Crystal record: Zr6ZnP2 (P-62m)

This crystal was modelled from Zr6CuP2 (P-62m) by replacing Cu by Zn.

We optimised the atoms and lattice with plane-wave r2SCAN in our DFT code, keeping the symmetry. For comparison we relaxed it with PBEsol (our DFT code).

Computing times, on virtual CPUs of a shared AMD EPYC server
Method | k-points | One run
r2SCAN (our DFT code) | 5×5×9 | 40 s on 1 CPU
PBEsol (our DFT code) | 5×5×9 | 24 s on 1 CPU
MS2 (GPAW) | 5×5×9 | not given
rMS-RPBEl (VASP) | 5×5×9 | not given
HSE06 (our DFT code) | 5×5×9 | 66 s on 6 CPUs
One run is the wall time to compute the 9-atom cell from scratch, at fixed geometry with those k-points, plus any analysis of its bands, orbitals and charges, which differs between methods.

The formation energy's elemental references include orthorhombic P. The resistivity is only the part that phonons cause in a perfect, ordered crystal, by the Boltzmann equation with harmonic phonons and no thermal expansion. In tests, half of 74 compounds measured 1.1 to 2 times r2SCAN's value, or 1.2 to 2.1 times PBEsol's, in part from their defects. A quarter measured more, carbides often several times as much, and a few about a third less than was computed. The mean over directions is the inverse of the mean conductivity, and is near a polycrystal's value.

The crystal is hexagonal (P-62m). Its primitive cell in POSCAR format:
Zr6ZnP2
1.0
7.3102 0 0
-3.6551 6.3308 0
0 0 3.7429
P Zn Zr
2 1 6
Direct
0.3333 0.6667 0.5
0.6667 0.3333 0.5
0 0 0
0.4157 0 0
0.5843 0.5843 0
0 0.4157 0
0.742 0 0.5
0.258 0.258 0.5
0 0.742 0.5

At 0 K, r2SCAN finds no imaginary vibration in a supercell of 144 atoms.

Property | r2SCAN | PBEsol
Formation energy (eV/atom) | −0.834 | −0.811
Volume per atom (Å³) | 19.25 | 18.61
Resistivity from phonons at 300 K (mean over directions), in μΩ cm | 60.8 | 60.6
Bulk modulus (GPa) | n/a | 134

It has no band gap in r2SCAN, and the states at the Fermi level are mainly Zr d. It has none in HSE06 either.